Relaxed structures: TiAu

In TiAu, one Au atom in 16 was replaced by Mg or W. All runs used one cell of 32 atoms, in which the atoms and the lattice relaxed.

Mg substituting for Au in TiAu (P4/nmm), 1 in 16, relaxed in r2SCAN:
{"group": "I4mm", "cell": {"a": 9.365, "c": 12.31}, "sites": [["Au", "2a", 0, 0, 0.6941], ["Au", "4b", 0, 0.5, 0.1933], ["Au", "8c", 0.2459, 0.2459, 0.1959], ["Au", "8d", 0, 0.2461, 0.0553], ["Au", "8d", 0, 0.2495, 0.5563], ["Mg", "2a", 0, 0, 0.1802], ["Ti", "2a", 0, 0, 0.4415], ["Ti", "2a", 0, 0, 0.9345], ["Ti", "4b", 0, 0.5, 0.4438], ["Ti", "8c", 0.2492, 0.2492, 0.9437], ["Ti", "8d", 0, 0.2507, 0.8063], ["Ti", "8d", 0, 0.255, 0.3113]]}

Mg substituting for Au in TiAu (P4/nmm), 1 in 16, relaxed in PBEsol:
{"group": "I4mm", "cell": {"a": 9.315, "c": 12.15}, "sites": [["Au", "2a", 0, 0, 0.6938], ["Au", "4b", 0, 0.5, 0.193], ["Au", "8c", 0.2465, 0.2465, 0.1955], ["Au", "8d", 0, 0.2467, 0.0555], ["Au", "8d", 0, 0.2495, 0.5567], ["Mg", "2a", 0, 0, 0.1811], ["Ti", "2a", 0, 0, 0.4417], ["Ti", "2a", 0, 0, 0.9344], ["Ti", "4b", 0, 0.5, 0.4434], ["Ti", "8c", 0.2494, 0.2494, 0.9435], ["Ti", "8d", 0, 0.2508, 0.8066], ["Ti", "8d", 0, 0.2548, 0.3114]]}

W substituting for Au in TiAu (P4/nmm), 1 in 16, relaxed in r2SCAN:
{"group": "I4mm", "cell": {"a": 9.472, "c": 12.037}, "sites": [["Au", "2a", 0, 0, 0.6919], ["Au", "4b", 0, 0.5, 0.1893], ["Au", "8c", 0.2495, 0.2495, 0.194], ["Au", "8d", 0, 0.2431, 0.0573], ["Au", "8d", 0, 0.249, 0.552], ["Ti", "2a", 0, 0, 0.4409], ["Ti", "2a", 0, 0, 0.9422], ["Ti", "4b", 0, 0.5, 0.4435], ["Ti", "8c", 0.2452, 0.2452, 0.9443], ["Ti", "8d", 0, 0.2491, 0.8053], ["Ti", "8d", 0, 0.2574, 0.3051], ["W", "2a", 0, 0, 0.2273]]}

W substituting for Au in TiAu (P4/nmm), 1 in 16, relaxed in PBEsol:
{"group": "I4mm", "cell": {"a": 9.396, "c": 11.922}, "sites": [["Au", "2a", 0, 0, 0.6909], ["Au", "4b", 0, 0.5, 0.1906], ["Au", "8c", 0.2493, 0.2493, 0.1945], ["Au", "8d", 0, 0.2453, 0.0571], ["Au", "8d", 0, 0.2497, 0.5531], ["Ti", "2a", 0, 0, 0.4404], ["Ti", "2a", 0, 0, 0.9417], ["Ti", "4b", 0, 0.5, 0.4418], ["Ti", "8c", 0.2457, 0.2457, 0.9443], ["Ti", "8d", 0, 0.2488, 0.8057], ["Ti", "8d", 0, 0.254, 0.3062], ["W", "2a", 0, 0, 0.2189]]}
